Trigonal ZnSiS from first principles

ZnSiS was derived from HgGeS (P3m1) by replacing Ge by Si, then replacing Hg by Zn.

Method
VASP relaxed the cell in rev-vdW-DF2, with PBE PAW potentials (Si, S, Zn), a 450 eV cutoff, Gaussian smearing of 0.1 eV. A copy was also relaxed with r2SCAN+rVV10 (VASP).

Computing times, on virtual CPUs of a shared AMD EPYC server
Method | k-points | One run
rev-vdW-DF2 (VASP) | 14×14×6 | 41 s on 1 CPU
r2SCAN+rVV10 (VASP) | 14×14×6 | 3.9 min on 1 CPU
TM (VASP) | 14×14×6 | 3.5 min on 1 CPU
HSE06 (VASP) | 8×8×3 | 2 min on 12 CPUs
RPA@r2SCAN (VASP) | n/a | 54 min on 8 CPUs
One run is the wall time to compute the 3-atom cell from scratch, at fixed geometry with those k-points, plus any analysis of its bands, orbitals and charges, which differs between methods. The RPA's time for a cell covers about twenty starts of its program, on the primitive cell and several k-meshes, which count as one run.

The cell's proportions changed by 58% as it relaxed. The formation energy's elemental references include the S8 molecule. The Fermi velocity is from interpolated bands, which at times puts it 10 to 20% too low. The density of states is a broadened average over interpolated bands, and can be 20% or more from the value at the Fermi level itself.

Structure
The crystal is trigonal (P3m1). Its primitive cell in JSON:
{"lattice_angstrom": [[3.4375, 0.0, 0.0], [-1.7187, 2.9769, 0.0], [0.0, 0.0, 4.8874]], "species": ["S", "Si", "Zn"], "fractional": [[0.6667, 0.3333, 0.6258], [0.3333, 0.6667, 0.3248], [0.0, 0.0, 0.9835]]}

Stability
At 0 K, rev-vdW-DF2 finds no imaginary vibration at the zone centre. The RPA's numerical error is about 5 meV per atom in a crystal with a clear gap and 15 in one without, or at times three times that, so it doesn't resolve smaller differences. In RPA@r2SCAN (VASP), at the rev-vdW-DF2 geometry and so with some strain energy, this crystal's formation energy from the elements is −0.005 eV/atom.

Properties
Property | rev-vdW-DF2 | r2SCAN+rVV10
Formation energy (eV/atom) | −0.063 | 0.001
Volume per atom (Å³) | 16.67 | 16.21
Bulk modulus (GPa) | 66 | n/a
Density of states at E_F (states/eV per atom) | 0.30 | 0.28
Shear modulus (GPa) | 24 | n/a
Highest phonon at Γ (cm⁻¹) | 334 | n/a
Mean Fermi velocity (10⁵ m/s) | 8.6 | 9.0

It has no band gap in rev-vdW-DF2. Local-orbital LDA in the program SIESTA has no result, as it relaxes the parent to another structure.